Relaxed structures: GaAlSb2

The amount of Si in GaAlSb2 was varied, by putting it in place of one Sb atom (site 1 of 8) in cells of 32 and 16 atoms. In each cell the atoms and the lattice relaxed.

Si substituting for Sb (site 1 of 8) in GaAlSb2 (Cm), 6.25% Si, relaxed in r2SCAN (VASP):
32
Lattice="-7.1848 2.1578 0.0004 0.0052 8.6485 -0.0079 -4.5693 -2.1513 -14.784" pbc="T T T"
Ga -4.572 -2.143 -14.76
Ga -4.663 2.168 -14.568
Sb -9.131 0.044 -14.292
Sb -9.171 4.296 -14.299
Ga -8.475 6.486 -12.968
Ga -8.27 2.186 -12.906
Si -5.884 2.167 -12.488
Sb -5.873 6.493 -12.469
Al -5.257 0.154 -11.211
Al -5.27 4.185 -11.209
Sb -9.8 2.172 -10.712
Sb -9.823 6.48 -10.68
Al -9.143 4.316 -9.273
Al -9.156 8.663 -9.29
Sb -6.526 0.013 -8.836
Sb -6.519 4.316 -8.826
Ga -5.895 2.162 -7.405
Ga -5.878 6.494 -7.443
Sb -3.284 2.162 -6.95
Sb -3.275 6.492 -6.958
Al -2.616 0.004 -5.537
Al -2.614 4.327 -5.549
Sb -7.175 2.16 -5.074
Sb -7.168 6.486 -5.115
Al -6.52 4.336 -3.672
Al -6.528 8.636 -3.668
Sb -3.893 4.327 -3.207
Sb -3.899 8.645 -3.209
Ga -3.251 2.16 -1.801
Ga -3.255 6.49 -1.791
Sb -0.641 2.198 -1.34
Sb -0.637 6.451 -1.329

Si substituting for Sb (site 1 of 8) in GaAlSb2 (Cm), 6.25% Si, relaxed in PBEsol (VASP):
32
Lattice="-7.1639 2.1503 -0.001 0.0066 8.6233 -0.0107 -4.5582 -2.1411 -14.7316" pbc="T T T"
Ga -4.562 -2.132 -14.709
Ga -4.648 2.165 -14.517
Sb -9.111 0.049 -14.239
Sb -9.15 4.283 -14.249
Ga -8.248 2.183 -12.867
Ga -8.448 6.468 -12.931
Si -5.873 2.163 -12.449
Sb -5.857 6.477 -12.426
Al -5.242 0.158 -11.175
Al -5.255 4.174 -11.173
Sb -9.772 2.167 -10.684
Sb -9.794 6.464 -10.651
Al -9.126 8.64 -9.263
Al -9.116 4.305 -9.245
Sb -6.505 0.013 -8.807
Sb -6.497 4.304 -8.795
Ga -5.883 2.155 -7.378
Ga -5.858 6.477 -7.423
Sb -3.281 2.157 -6.929
Sb -3.266 6.475 -6.937
Al -2.61 0.008 -5.515
Al -2.607 4.316 -5.53
Sb -7.154 2.154 -5.056
Sb -7.144 6.468 -5.106
Al -6.5 4.327 -3.659
Al -6.509 8.61 -3.656
Sb -3.879 4.315 -3.191
Sb -3.886 8.62 -3.193
Ga -3.242 2.154 -1.792
Ga -3.243 6.473 -1.782
Sb -0.64 2.195 -1.332
Sb -0.635 6.429 -1.32

Si substituting for Sb (site 1 of 8) in GaAlSb2 (Cm), 12.5% Si, relaxed in r2SCAN (VASP):
16
Lattice="0 -4.2992 0 -7.1443 2.1496 0.0093 2.617 0 -14.7303" pbc="T T T"
Ga 2.531 0 -14.494
Sb -1.931 -2.15 -14.207
Ga -1.064 0 -12.863
Si 1.318 0 -12.414
Al 1.871 -2.15 -11.273
Sb -2.626 0 -10.696
Al -1.972 -2.15 -9.27
Sb 0.661 -2.15 -8.849
Ga 1.272 0 -7.422
Sb -3.267 -2.15 -6.934
Al -2.605 0 -5.521
Sb 0.019 0 -5.071
Al -6.486 0 -3.621
Sb -3.861 0 -3.169
Ga -3.218 -2.15 -1.752
Sb -0.611 -2.15 -1.277

Si substituting for Sb (site 1 of 8) in GaAlSb2 (Cm), 12.5% Si, relaxed in PBEsol (VASP):
16
Lattice="0 -4.2849 0 -7.121 2.1425 0.0095 2.6091 0 -14.6919" pbc="T T T"
Ga 2.522 0 -14.456
Sb -1.932 -2.142 -14.166
Ga -1.061 0 -12.832
Si 1.312 0 -12.382
Al 1.862 -2.142 -11.248
Sb -2.621 0 -10.678
Al -1.964 -2.142 -9.248
Sb 0.664 -2.142 -8.828
Ga 1.269 0 -7.406
Sb -3.257 -2.142 -6.918
Al -2.595 0 -5.503
Sb 0.025 0 -5.063
Al -6.463 0 -3.609
Sb -3.843 0 -3.153
Ga -3.207 -2.142 -1.738
Sb -0.607 -2.142 -1.269
